Relaxed structures: In7GaAsSb7

One point defect at a time was put into In7GaAsSb7: In vacancy (site 1 of 7); In vacancy (site 5 of 7). The perfect cell has 48 atoms. Its lattice was held, and the atoms relaxed.

In7GaAsSb7 (P1), relaxed in PBEsol:
48
Lattice="0 -7.8659 -0.0002 6.8126 -3.9329 -0.0001 -2.2709 1.3118 29.6222" pbc="T T T"
Sb 4.542 -7.866 2.7
Sb 2.271 -3.933 2.7
Sb 0 0 2.7
In 0 -5.244 3.692
In 4.542 -5.244 3.692
In 2.271 -1.311 3.692
Sb 0 -5.244 6.504
Sb 4.542 -5.244 6.504
Sb 2.271 -1.311 6.504
In 2.271 -6.555 7.499
In 0 -2.622 7.499
In 4.542 -2.622 7.499
Sb 2.271 -6.555 10.305
Sb 0 -2.622 10.305
Sb 4.542 -2.622 10.305
In 4.542 -7.866 11.301
In 2.271 -3.933 11.301
In 0 0 11.301
As 4.542 -7.866 13.935
As 2.271 -3.933 13.935
As 0 0 13.935
In 0 -5.244 14.668
In 4.542 -5.244 14.668
In 2.271 -1.311 14.668
Sb -0.001 -5.243 17.5
Sb 4.541 -5.243 17.5
Sb 2.27 -1.31 17.5
In 2.271 -6.554 18.487
In 0 -2.621 18.487
In 4.541 -2.621 18.487
Sb 2.271 -6.554 21.299
Sb 0 -2.621 21.299
Sb 4.542 -2.621 21.299
In 4.542 -7.865 22.294
In 2.271 -3.932 22.295
In 0 0.001 22.295
Sb 4.542 -7.865 25.116
Sb 2.271 -3.932 25.116
Sb 0 0.001 25.116
Ga 0 -5.243 25.865
Ga 4.542 -5.243 25.865
Ga 2.271 -1.31 25.865
Sb 0 -5.243 28.522
Sb 4.542 -5.243 28.522
Sb 2.271 -1.31 28.522
In 2.271 -6.554 29.506
In 0.001 -2.621 29.506
In 4.542 -2.621 29.506

A neutral In vacancy (site 1 of 7) in In7GaAsSb7 (P1), 48-atom cell, spin-polarized, relaxed in PBEsol:
47
Lattice="0 -7.8659 -0.0002 6.8126 -3.9329 -0.0001 -2.2709 1.3118 29.6222" pbc="T T T"
Sb 0.007 -7.867 2.138
Sb 4.546 -7.867 2.623
Sb 2.275 -3.933 2.623
In 2.164 -9.113 3.501
In 0.005 -5.374 3.499
In 4.659 -5.18 3.498
Sb 2.258 -9.168 6.357
Sb 0.002 -5.263 6.357
Sb 4.561 -5.234 6.356
In 4.537 -10.483 7.387
In 2.283 -6.55 7.384
In 0.003 -2.632 7.384
Sb 2.277 -6.55 10.223
Sb 0 -2.628 10.223
Sb 4.537 -2.618 10.226
In 0.002 -7.866 11.236
In 4.542 -7.864 11.255
In 2.271 -3.933 11.255
As 4.542 -7.863 13.912
As 2.269 -3.933 13.912
As 0.002 0 13.899
In -0.002 -5.248 14.678
In 4.545 -5.239 14.678
In 2.272 -1.311 14.678
Sb -0.007 -5.248 17.538
Sb 4.541 -5.236 17.538
Sb 2.276 -1.314 17.538
In 2.271 -6.555 18.541
In 0 -2.622 18.542
In 4.541 -2.622 18.579
Sb 2.268 -6.554 21.375
Sb -0.003 -2.621 21.375
Sb 4.538 -2.621 21.421
In 4.539 -7.848 22.418
In 2.253 -3.941 22.419
In 0.013 -0.008 22.417
Sb 4.537 -7.844 25.256
Sb 2.248 -3.942 25.257
Sb 0.012 -0.008 25.255
Ga -0.031 -5.258 26.103
Ga 4.537 -5.212 26.102
Ga 2.292 -1.324 26.102
Sb -0.383 -5.468 28.763
Sb 4.544 -4.8 28.762
Sb 2.647 -1.529 28.758
In 2.273 -6.552 29.363
In -0.002 -2.624 29.363

A neutral In vacancy (site 5 of 7) in In7GaAsSb7 (P1), 48-atom cell, spin-polarized, relaxed in PBEsol:
47
Lattice="0 -7.8659 -0.0002 6.8126 -3.9329 -0.0001 -2.2709 1.3118 29.6222" pbc="T T T"
Sb 4.542 -7.864 2.734
Sb 2.27 -3.933 2.734
Sb -0.003 -0.002 2.735
In 0 -5.245 3.767
In 4.54 -5.244 3.776
In 2.271 -1.311 3.767
Sb -0.003 -5.245 6.605
Sb 4.537 -5.244 6.614
Sb 2.269 -1.311 6.605
In 4.54 -10.485 7.659
In 2.265 -6.558 7.66
In 0 -2.624 7.656
Sb 4.535 -10.476 10.484
Sb 2.254 -6.56 10.485
Sb 0.001 -2.626 10.481
In 4.536 -7.843 11.587
In 2.282 -3.942 11.585
In -0.027 -0.012 11.59
As 4.54 -7.792 14.209
As 2.329 -3.968 14.206
As -0.065 -0.038 14.212
In -0.001 -5.245 14.654
In 2.272 -1.311 14.654
Sb 4.546 -5.243 16.641
Sb 2.274 -9.177 17.523
Sb 0.002 -5.241 17.523
In 2.461 -6.446 18.227
In 4.547 -2.837 18.229
In -0.185 -2.511 18.231
Sb 2.304 -6.537 21.101
Sb 4.545 -2.655 21.103
Sb -0.026 -2.604 21.104
In 0.021 -7.856 22.137
In 4.545 -7.884 22.137
In 2.259 -3.924 22.137
Sb 0.012 -7.859 24.998
Sb 4.544 -7.876 24.998
Sb 2.263 -3.926 24.999
Ga 2.274 -9.176 25.801
Ga 0.003 -5.243 25.802
Ga 4.545 -5.243 25.773
Sb 0.002 -5.244 28.489
Sb 4.544 -5.244 28.469
Sb 2.273 -1.311 28.489
In 2.278 -6.553 29.511
In -0.001 -2.62 29.511
In 4.545 -2.627 29.511
